Relaxed structures: MoSTe

In MoSTe, every Mo atom was replaced by Ti, Hf, W or Re. Each began in the structure of MoSTe, and the atoms and the lattice relaxed within its symmetry.

MoSTe (P63mc), relaxed in PBE+D3(BJ) (our DFT code):
{"group": "P6_3mc", "cell": {"a": 3.319, "c": 12.765}, "sites": [["Mo", "2b", "1/3", "2/3", 0.7383], ["S", "2b", "1/3", "2/3", 0.1229], ["Te", "2b", "1/3", "2/3", 0.3888]]}

MoSTe (P63mc), relaxed in LDA (VASP):
{"group": "P6_3mc", "cell": {"a": 3.297, "c": 12.8}, "sites": [["Mo", "2b", "1/3", "2/3", 0.7384], ["S", "2b", "1/3", "2/3", 0.1243], ["Te", "2b", "1/3", "2/3", 0.3873]]}

MoSTe (P63mc), relaxed in r2SCAN+D3(BJ)-ATM+SOC (our DFT code):
{"group": "P6_3mc", "cell": {"a": 3.353, "c": 13.204}, "sites": [["Mo", "2b", "1/3", "2/3", 0.7391], ["S", "2b", "1/3", "2/3", 0.1283], ["Te", "2b", "1/3", "2/3", 0.3827]]}

TiSTe (P63mc), relaxed in LDA (VASP):
{"group": "P6_3mc", "cell": {"a": 3.451, "c": 12.738}, "sites": [["S", "2b", "1/3", "2/3", 0.1314], ["Te", "2b", "1/3", "2/3", 0.3855], ["Ti", "2b", "1/3", "2/3", 0.7331]]}

HfSTe (P63mc), relaxed in PBE+D3(BJ) (our DFT code):
{"group": "P6_3mc", "cell": {"a": 3.67, "c": 12.976}, "sites": [["Hf", "2b", "1/3", "2/3", 0.7345], ["S", "2b", "1/3", "2/3", 0.127], ["Te", "2b", "1/3", "2/3", 0.3885]]}

HfSTe (P63mc), relaxed in LDA (VASP):
{"group": "P6_3mc", "cell": {"a": 3.622, "c": 12.907}, "sites": [["Hf", "2b", "1/3", "2/3", 0.7341], ["S", "2b", "1/3", "2/3", 0.1277], ["Te", "2b", "1/3", "2/3", 0.3882]]}

WSTe (P63mc), relaxed in LDA (VASP):
{"group": "P6_3mc", "cell": {"a": 3.299, "c": 12.878}, "sites": [["S", "2b", "1/3", "2/3", 0.1243], ["Te", "2b", "1/3", "2/3", 0.3871], ["W", "2b", "1/3", "2/3", 0.7387]]}

ReSTe (P63mc), relaxed in PBE+D3(BJ) (our DFT code):
{"group": "P6_3mc", "cell": {"a": 3.236, "c": 13.119}, "sites": [["Re", "2b", "1/3", "2/3", 0.7339], ["S", "2b", "1/3", "2/3", 0.1247], ["Te", "2b", "1/3", "2/3", 0.3914]]}

ReSTe (P63mc), relaxed in LDA (VASP):
{"group": "P6_3mc", "cell": {"a": 3.218, "c": 13.21}, "sites": [["Re", "2b", "1/3", "2/3", 0.7342], ["S", "2b", "1/3", "2/3", 0.1261], ["Te", "2b", "1/3", "2/3", 0.3897]]}

ReSTe (P63mc), relaxed in r2SCAN+D3(BJ)-ATM+SOC (our DFT code):
{"group": "P6_3mc", "cell": {"a": 3.298, "c": 13.353}, "sites": [["Re", "2b", "1/3", "2/3", 0.735], ["S", "2b", "1/3", "2/3", 0.1304], ["Te", "2b", "1/3", "2/3", 0.3846]]}

TiSTe (P63mc), held on the lattice of MoSTe, relaxed in PBE+D3(BJ) (our DFT code):
{"group": "P6_3mc", "cell": {"a": 3.319, "c": 12.766}, "sites": [["S", "2b", "1/3", "2/3", 0.1245], ["Te", "2b", "1/3", "2/3", 0.3918], ["Ti", "2b", "1/3", "2/3", 0.7336]]}

TiSTe (P63mc), held on the lattice of MoSTe, relaxed in LDA (VASP):
{"group": "P6_3mc", "cell": {"a": 3.297, "c": 12.804}, "sites": [["S", "2b", "1/3", "2/3", 0.1259], ["Te", "2b", "1/3", "2/3", 0.3905], ["Ti", "2b", "1/3", "2/3", 0.7336]]}
